Computed properties of Nb2SSe2Te (P3m1)

This crystal was modelled from Mo2SSe2Te (P3m1; itself made from MoSe2 by substitution) by replacing Mo by Nb.

How was it computed?
PBE+D3(BJ): plane-wave DFT (GPAW), gave the structure

Computing times, on virtual CPUs of a shared server
Method | k-points | One run
PBE+D3(BJ) (GPAW) | 12×12×3 | 2.3 min on 2 CPUs
LAK (VASP) | 12×12×3 | not given
One run is the wall time to compute the 6-atom cell from scratch, at fixed geometry with those k-points, plus any analysis of its bands, orbitals and charges, which differs between methods.

The density of states is a broadened average over interpolated bands, and can be 20% or more from the value at the Fermi level itself. The formation energy's elemental references include the S8 molecule.

Where are the atoms?
The crystal is trigonal (P3m1). Its primitive cell in POSCAR format:
Nb2SSe2Te
1.0
3.4294 0 0
-1.7147 2.9699 0
0 0 12.688
S Se Nb Te
1 2 2 1
Direct
0.3333 0.6667 0.8703
0.6667 0.3333 0.39
0.3333 0.6667 0.6191
0.6667 0.3333 0.7532
0.3333 0.6667 0.2611
0.6667 0.3333 0.1062

What does the calculation predict?
Property | PBE+D3(BJ)
Formation energy (eV/atom) | −0.822
Volume per atom (Å³) | 21.54
Density of states at E_F (states/eV per atom) | 1.01

It has no band gap in PBE+D3(BJ), and the states at the Fermi level are mainly Nb d. Local-orbital rev-vdW-DF2 in the program CP2K disagrees on the volume per atom, giving 23.11 Å³.